Relaxed structures: Zn2GeSiN4

In Zn2GeSiN4, every Zn atom was replaced by Mg, Cd or Sn. Each began in the structure of Zn2GeSiN4, and the atoms and the lattice relaxed within its symmetry.

Zn2GeSiN4 (I-42m), relaxed in PBEsol (VASP):
{"group": "I-42m", "cell": {"a": 4.315, "c": 9.201}, "sites": [["Ge", "2a", 0, 0, 0], ["N", "8i", 0.2385, 0.2385, 0.6088], ["Si", "2b", 0, 0, 0.5], ["Zn", "4d", 0, 0.5, 0.25]]}

Zn2GeSiN4 (I-42m), relaxed in SCAN (VASP):
{"group": "I-42m", "cell": {"a": 4.316, "c": 9.224}, "sites": [["Ge", "2a", 0, 0, 0], ["N", "8i", 0.2368, 0.2368, 0.6086], ["Si", "2b", 0, 0, 0.5], ["Zn", "4d", 0, 0.5, 0.25]]}

Mg2GeSiN4 (I-42m), relaxed in PBEsol (VASP):
{"group": "I-42m", "cell": {"a": 4.319, "c": 9.507}, "sites": [["Ge", "2a", 0, 0, 0], ["Mg", "4d", 0, 0.5, 0.25], ["N", "8i", 0.2379, 0.2379, 0.6072], ["Si", "2b", 0, 0, 0.5]]}

Cd2GeSiN4 (I-42m), relaxed in PBEsol (VASP):
{"group": "I-42m", "cell": {"a": 4.387, "c": 10.274}, "sites": [["Cd", "4d", 0, 0.5, 0.25], ["Ge", "2a", 0, 0, 0], ["N", "8i", 0.2387, 0.2387, 0.5949], ["Si", "2b", 0, 0, 0.5]]}

Sn2GeSiN4 (I-42m), unstable to distortion according to a learned potential, relaxed in PBEsol (VASP):
{"group": "I-42m", "cell": {"a": 4.323, "c": 11.448}, "sites": [["Ge", "2a", 0, 0, 0], ["N", "8i", 0.2384, 0.2384, 0.5868], ["Si", "2b", 0, 0, 0.5], ["Sn", "4d", 0, 0.5, 0.25]]}

Sn2GeSiN4 (I-42m), unstable to distortion according to a learned potential, relaxed in SCAN (VASP):
{"group": "I-42m", "cell": {"a": 4.319, "c": 11.498}, "sites": [["Ge", "2a", 0, 0, 0], ["N", "8i", 0.2367, 0.2367, 0.5865], ["Si", "2b", 0, 0, 0.5], ["Sn", "4d", 0, 0.5, 0.25]]}

Cd2GeSiN4 (I-42m), held on the lattice of Zn2GeSiN4, relaxed in r2SCAN (VASP):
{"group": "I-42m", "cell": {"a": 4.312, "c": 9.24}, "sites": [["Cd", "4d", 0, 0.5, 0.25], ["Ge", "2a", 0, 0, 0], ["N", "8i", 0.2392, 0.2392, 0.594], ["Si", "2b", 0, 0, 0.5]]}

Cd2GeSiN4 (I-42m), held on the lattice of Zn2GeSiN4, relaxed in PBEsol (VASP):
{"group": "I-42m", "cell": {"a": 4.315, "c": 9.201}, "sites": [["Cd", "4d", 0, 0.5, 0.25], ["Ge", "2a", 0, 0, 0], ["N", "8i", 0.2397, 0.2397, 0.5948], ["Si", "2b", 0, 0, 0.5]]}
